Relaxed structures: IrAgGa6

Hydrostatic pressure was applied to IrAgGa6. The atoms and the lattice relaxed at each pressure.

IrAgGa6 (P-6m2), unstable to distortion according to a learned potential, relaxed in PBEsol (GPAW):
{"group": "P-6m2", "cell": {"a": 4.422, "c": 8.121}, "sites": [["Ag", "1a", 0, 0, 0], ["Ga", "1e", "2/3", "1/3", 0], ["Ga", "1f", "2/3", "1/3", 0.5], ["Ga", "2g", 0, 0, 0.3349], ["Ga", "2h", "1/3", "2/3", 0.1821], ["Ir", "1d", "1/3", "2/3", 0.5]]}

IrAgGa6 (P-6m2), at 2 GPa, relaxed in PBEsol (GPAW):
{"group": "P-6m2", "cell": {"a": 4.399, "c": 8.034}, "sites": [["Ag", "1a", 0, 0, 0], ["Ga", "1e", "2/3", "1/3", 0], ["Ga", "1f", "2/3", "1/3", 0.5], ["Ga", "2g", 0, 0, 0.3343], ["Ga", "2h", "1/3", "2/3", 0.1807], ["Ir", "1d", "1/3", "2/3", 0.5]]}

IrAgGa6 (P-6m2), at 4 GPa, relaxed in PBEsol (GPAW):
{"group": "P-6m2", "cell": {"a": 4.379, "c": 7.958}, "sites": [["Ag", "1a", 0, 0, 0], ["Ga", "1e", "2/3", "1/3", 0], ["Ga", "1f", "2/3", "1/3", 0.5], ["Ga", "2g", 0, 0, 0.3338], ["Ga", "2h", "1/3", "2/3", 0.1796], ["Ir", "1d", "1/3", "2/3", 0.5]]}

IrAgGa6 (P-6m2), at 6 GPa, relaxed in PBEsol (GPAW):
{"group": "P-6m2", "cell": {"a": 4.361, "c": 7.885}, "sites": [["Ag", "1a", 0, 0, 0], ["Ga", "1e", "2/3", "1/3", 0], ["Ga", "1f", "2/3", "1/3", 0.5], ["Ga", "2g", 0, 0, 0.3334], ["Ga", "2h", "1/3", "2/3", 0.1785], ["Ir", "1d", "1/3", "2/3", 0.5]]}
